Hexagonal CaSeO4 from first principles

CaSeO4 was modelled from CaSO4 (P6222) by replacing S by Se.

PBEsol: plane-wave DFT (Quantum ESPRESSO), gave the structure
HSE06@PBE: hybrid DFT (GPAW), at the PBEsol geometry
MACE-MPA-0: machine-learned potential, relaxed for itself
PW91: plane-wave DFT (VASP), at the PBEsol geometry

Computing times, on virtual CPUs of a shared server
Method | k-points | One run
PBEsol (Quantum ESPRESSO) | 3×3×3 | 6.4 min on 2 CPUs
PW91 (VASP) | 3×3×3 | not given
HSE06@PBE (GPAW) | 2×2×2 | not given
MACE-MPA-0 | n/a | under 1 s on 1 CPU
One run is the wall time to compute the 18-atom cell from scratch, at fixed geometry with those k-points, plus any analysis of its bands, orbitals and charges, which differs between methods.

data_CaSeO4
_symmetry_space_group_name_H-M 'P6222'
_symmetry_Int_Tables_number 180
_cell_length_a 7.151
_cell_length_b 7.151
_cell_length_c 6.58
_cell_angle_alpha 90
_cell_angle_beta 90
_cell_angle_gamma 120
loop_
_atom_site_label
_atom_site_fract_x
_atom_site_fract_y
_atom_site_fract_z
O1 0.1438 0.7022 0.0101
Se1 0 0.5 0.1667
Ca1 0.5 0 0

Ca has 8 O at 2.37 to 2.60 Å; Se has 4 O at 1.65 Å.

At 0 K, MACE-MPA-0 finds no imaginary vibration in a supercell of 36 atoms.

Property | Method and value
Band gap (eV) | PBEsol gives 3.84, HSE06@PBE gives 5.92, PW91 gives 3.92
Formation energy (eV/atom) | PBEsol gives −1.714, MACE-MPA-0 gives −1.822
Volume per atom (Å³) | PBEsol gives 16.19, MACE-MPA-0 gives 17.20
Bulk modulus (GPa) | MACE-MPA-0 gives 58
Harmonic-mean electron mass (m_e) | PW91 gives 0.593
Harmonic-mean hole mass (m_e) | PW91 gives 3.57

In PBEsol the gap is direct; the valence edge is mainly O p; the conduction edge is mainly O p, Se s and O s.

A sample of this composition has been made, with a cell that fits I41/a (Pristacz et al., 2014).